Relaxed structures: Mg6STeSe4

In Mg6STeSe4, every Mg atom was replaced by Ca, Zn or Cd. Each began in the structure of Mg6STeSe4, and the atoms and the lattice relaxed within its symmetry.

Mg6STeSe4 (C2/m), relaxed in r2SCAN (VASP):
{"group": "C2/m", "cell": {"a": 6.749, "b": 11.692, "c": 6.731, "beta": 109.28}, "sites": [["Mg", "4i", 0.2292, 0.5, 0.2594], ["Mg", "8j", 0.2358, 0.3299, 0.7423], ["S", "2d", 0, 0.5, 0.5], ["Se", "4g", 0, 0.3338, 0], ["Se", "4h", 0, 0.1666, 0.5], ["Te", "2a", 0, 0, 0]]}

Ca6STeSe4 (C2/m), relaxed in PBEsol (VASP):
{"group": "C2/m", "cell": {"a": 7.242, "b": 12.536, "c": 7.23, "beta": 109.32}, "sites": [["Ca", "4i", 0.2353, 0.5, 0.2589], ["Ca", "8j", 0.2384, 0.3307, 0.742], ["S", "2d", 0, 0.5, 0.5], ["Se", "4g", 0, 0.3323, 0], ["Se", "4h", 0, 0.1645, 0.5], ["Te", "2a", 0, 0, 0]]}

Zn6STeSe4 (C2/m), unstable to distortion according to a learned potential, relaxed in PBEsol (VASP):
{"group": "C2/m", "cell": {"a": 6.493, "b": 11.259, "c": 6.492, "beta": 109.02}, "sites": [["S", "2d", 0, 0.5, 0.5], ["Se", "4g", 0, 0.3344, 0], ["Se", "4h", 0, 0.1675, 0.5], ["Te", "2a", 0, 0, 0], ["Zn", "4i", 0.22, 0.5, 0.2526], ["Zn", "8j", 0.231, 0.3312, 0.7364]]}

Cd6STeSe4 (C2/m), unstable to distortion according to a learned potential, relaxed in PBEsol (VASP):
{"group": "C2/m", "cell": {"a": 6.942, "b": 12.016, "c": 6.926, "beta": 109.28}, "sites": [["Cd", "4i", 0.2289, 0.5, 0.2556], ["Cd", "8j", 0.2358, 0.3308, 0.7405], ["S", "2d", 0, 0.5, 0.5], ["Se", "4g", 0, 0.3333, 0], ["Se", "4h", 0, 0.1658, 0.5], ["Te", "2a", 0, 0, 0]]}
